Trigonal LiInS2 from first principles

The starting structure is that of AgInS2 (R3m), with Ag replaced by Li.

Method
The geometry is from PBEsol (GPAW, 550 eV cutoff) under symmetry constraints. Single-point runs followed with the hybrid HSE06@PBE (GPAW). Values from the machine-learned potential MACE-MPA-0 follow a separate relaxation.

Computing times, on virtual CPUs of a shared server
Method | k-points | One run
PBEsol (GPAW) | 9×9×9 | 4 min on 2 CPUs
HSE06@PBE (GPAW) | 5×5×5 | 7.3 min on 2 CPUs
MACE-MPA-0 | n/a | under 1 s on 1 CPU
One run is the wall time to compute the 4-atom cell from scratch, at fixed geometry with those k-points, plus any analysis of its bands, orbitals and charges, which differs between methods.

The HSE06@PBE k-mesh misses a band edge, which was reached by a step of 0.38 eV along the PBEsol bands. The formation energy's elemental references include the S8 molecule. In PBEsol, the valence edge lies off the points of symmetry and was only roughly located, which at times puts the hole mass 10% or more off.

Properties
Property | Method and value
Band gap (eV) | PBEsol gives 1.66, HSE06@PBE gives 2.63
Formation energy (eV/atom) | PBEsol gives −0.906, MACE-MPA-0 gives −0.863
Volume per atom (Å³) | PBEsol gives 20.36, MACE-MPA-0 gives 21.01
Bulk modulus (GPa) | MACE-MPA-0 gives 46
Harmonic-mean electron mass (m_e) | PBEsol gives 0.385
Harmonic-mean hole mass (m_e) | PBEsol gives 0.79
Highest TO phonon at Γ (cm⁻¹) | PBEsol gives 433, MACE-MPA-0 gives 390

In PBEsol the gap is indirect; the valence edge is mainly S p; the conduction edge is mainly In s and S p.

Experiment
A sample of this composition has been made, with a cell that fits Pna21 (quoted by Fossier et al., 2004).

Stability
At 0 K, PBEsol finds no imaginary vibration at the zone centre.

Structure
The crystal is trigonal (R3m). Its primitive cell in POSCAR format:
LiInS2
1.0
-1.8788 3.2541 0
1.8788 3.2541 0
-1.8788 -1.0847 -6.6613
Li S In
1 2 1
Direct
0.854 0.292 0.4381
0.7341 0.5318 0.7977
0.2526 0.4947 0.2421
0.0003 0.9994 0.9992